Relaxed structures: SmOs2

Films of SmOs2 with (10-10) faces were cut to different thicknesses. Each has the bulk's composition, and bare surfaces. The in-plane lattice was held at the bulk's, and all atoms relaxed.

SmOs2 (P63/mmc), spin-polarized, relaxed in PBEsol:
{"group": "P6_3/mmc", "cell": {"a": 5.294, "c": 8.788}, "sites": [["Os", "2a", 0, 0, 0], ["Os", "6h", 0.1704, 0.3409, 0.75], ["Sm", "4f", "1/3", "2/3", 0.066]]}

The (10-10) surface of SmOs2 (P63/mmc), 4.6 Å film, spin-polarized, relaxed in PBEsol:
12
Lattice="5.2943 0 0 0 8.787 0 0 0 16.1147" pbc="T T F"
Sm 0 0.396 6.302
Sm 0 3.998 6.302
Os 2.647 2.197 6.628
Os 1.168 6.59 7.512
Os 4.126 6.59 7.512
Os 2.647 0 8.057
Os 2.647 4.394 8.057
Os 1.168 2.197 8.603
Os 4.126 2.197 8.603
Os 2.647 6.59 9.487
Sm 0 4.789 9.813
Sm 0 8.391 9.813

The (10-10) surface of SmOs2 (P63/mmc), 13.7 Å film, spin-polarized, relaxed in PBEsol:
36
Lattice="5.2943 0 0 0 8.787 0 0 0 25.2693" pbc="T T F"
Sm 0 0.443 6.254
Sm 0 3.95 6.254
Os 2.647 2.197 6.67
Os 1.23 6.59 7.443
Os 4.064 6.59 7.443
Os 2.647 4.407 7.82
Os 2.647 8.774 7.82
Os 1.207 2.197 8.729
Os 4.087 2.197 8.729
Sm 0 4.932 9.595
Sm 0 8.249 9.595
Os 2.647 6.59 9.668
Sm 2.647 0.593 11.05
Sm 2.647 3.801 11.05
Os 0 2.197 11.089
Os 1.351 6.59 11.871
Os 3.943 6.59 11.871
Os 0 0 12.635
Os 0 4.394 12.635
Os 1.351 2.197 13.399
Os 3.943 2.197 13.399
Sm 2.647 4.986 14.22
Os 0 6.59 14.18
Sm 2.647 8.194 14.22
Os 2.647 2.197 15.601
Sm 0 0.538 15.675
Sm 0 3.855 15.675
Os 1.207 6.59 16.54
Os 4.087 6.59 16.54
Os 2.647 0.013 17.45
Os 2.647 4.38 17.45
Os 1.23 2.197 17.826
Os 4.064 2.197 17.826
Os 2.647 6.59 18.6
Sm 0 4.837 19.016
Sm 0 8.344 19.016
